Crystal record: CaMg2Ga2 (I4/mmm)

CaMg2Ga2 was derived from CaMg2Zn2 (I4/mmm) by replacing Zn by Ga.

Structure relaxed by r2SCAN in our DFT code. Relaxed separately: the hybrid HSE06 (our DFT code), PBEsol (our DFT code) and the machine-learned potential PET-OMat-S.

Computing times, on virtual CPUs of a shared AMD EPYC server
Method | k-points | One run
r2SCAN (our DFT code) | 8×8×8 | 33 s on 1 CPU
r2SCAN (VASP) | 8×8×8 | not given
PBEsol (our DFT code) | 8×8×8 | 24 s on 1 CPU
LAK (VASP) | 8×8×8 | not given
TM (VASP) | 8×8×8 | not given
HSE06 (our DFT code) | 7×7×7 | 29 s on 4 CPUs
HSE12s (our DFT code) | 7×7×7 | 30 s on 4 CPUs
PET-OMat-S | n/a | under 1 s on 1 CPU
One run is the wall time to compute the 5-atom cell from scratch, at fixed geometry with those k-points, plus any analysis of its bands, orbitals and charges, which differs between methods.

HSE06 tends to make a metal's bands too wide and its moments too large, so a GGA is often nearer to measurement. The density of states is a broadened average over interpolated bands, and can be 20% or more from the value at the Fermi level itself.

The crystal is tetragonal (I4/mmm). Its primitive cell in extended XYZ format, in Å:
5
Lattice="0 -4.366 0 -4.366 0 0 2.183 -2.183 -5.9096" pbc="T T T"
Mg -2.183 -4.366 -2.955
Mg 0 -2.183 -2.955
Ca 0 0 0
Ga -2.183 -2.183 -1.221
Ga 0 -4.366 -4.689

At 0 K, r2SCAN finds no imaginary vibration at the zone centre, though HSE06 finds almost no stiffness against one strain.

Property | r2SCAN | HSE06 | PBEsol | PET-OMat-S
Formation energy (eV/atom) | −0.363 | −0.323 | −0.325 | −0.314
Volume per atom (Å³) | 22.53 | 22.96 | 22.20 | 22.98
Bulk modulus (GPa) | n/a | n/a | 46 | n/a
Density of states at E_F (states/eV per atom) | 0.46 | 0.39 | 0.49 | n/a
Highest phonon at Γ (cm⁻¹) | 267 | 264 | 269 | 260

It has no band gap in r2SCAN, and the states at the Fermi level are mainly Ga p. It has none in HSE06 or HSE12s either.